Relaxed structures: ZrTiO4

In ZrTiO4, a fraction x of the Zr atoms was replaced by Hf. Every composition used one cell of 12 atoms with 2 of these sites, and the atoms and the lattice relaxed.

HfZrTi2O8 (P1), relaxed in PBE (Quantum ESPRESSO):
12
Lattice="4.9882 -0.0052 0.1149 -0.0053 4.9967 0.0056 -0.729 0.0068 5.348" pbc="T T T"
O 2.711 0.259 0.338
O 4.489 2.721 0.848
Zr 1.276 3.912 1.188
Ti 3.538 1.391 1.694
O -0.037 0.243 2.085
O 1.872 2.214 2.236
O 2.35 4.754 3.026
O 4.141 2.269 3.525
Hf 0.913 1.086 3.852
Ti 3.178 3.591 4.366
O -0.41 4.767 4.758
O 1.505 2.783 4.897
